Relaxed structures: AgCuPdSn

Films of AgCuPdSn with (100) faces were cut to different thicknesses. Each has the bulk's composition, and bare surfaces. Indices refer to the conventional cell of the ordered crystal (Pmn21). The in-plane lattice was held at the bulk's, and all atoms relaxed.

The (100) surface of AgCuPdSn (Pmn21), 4.5 Å film, relaxed in PBEsol (GPAW):
8
Lattice="4.987 0 0 0 5.6298 0 0 0 15.2621" pbc="T T F"
Sn 1.624 0.075 6.378
Ag 4.105 4.189 6.368
Cu 1.649 2.755 6.604
Pd 4.095 1.426 6.692
Pd 0.892 4.241 8.57
Cu 3.338 5.57 8.658
Ag 0.882 1.374 8.894
Sn 3.363 2.89 8.884

The (100) surface of AgCuPdSn (Pmn21), 6.8 Å film, relaxed in PBEsol (GPAW):
12
Lattice="4.987 0 0 0 5.6298 0 0 0 17.5242" pbc="T T F"
Sn 1.675 0.033 6.366
Ag 4.197 4.21 6.391
Pd 4.069 1.415 6.636
Cu 1.615 2.801 6.58
Ag 0.865 1.355 8.762
Sn 3.331 2.879 8.762
Pd 0.875 4.224 8.762
Cu 3.346 5.59 8.762
Pd 4.069 1.415 10.888
Cu 1.615 2.801 10.944
Ag 4.197 4.21 11.133
Sn 1.675 0.033 11.158

The (100) surface of AgCuPdSn (Pmn21), 9.0 Å film, relaxed in PBEsol (GPAW):
16
Lattice="4.987 0 0 0 5.6298 0 0 0 19.7863" pbc="T T F"
Sn 1.698 0.056 6.369
Ag 4.221 4.197 6.399
Pd 4.099 1.39 6.616
Cu 1.64 2.809 6.593
Sn 3.316 2.829 8.747
Pd 0.908 4.249 8.75
Cu 3.365 5.588 8.75
Ag 0.815 1.403 8.787
Sn 1.671 0.014 11.039
Pd 4.079 1.434 11.037
Cu 1.622 2.773 11.036
Ag 4.172 4.218 10.999
Pd 0.888 4.205 13.17
Cu 3.347 5.623 13.193
Ag 0.766 1.382 13.387
Sn 3.289 2.87 13.417
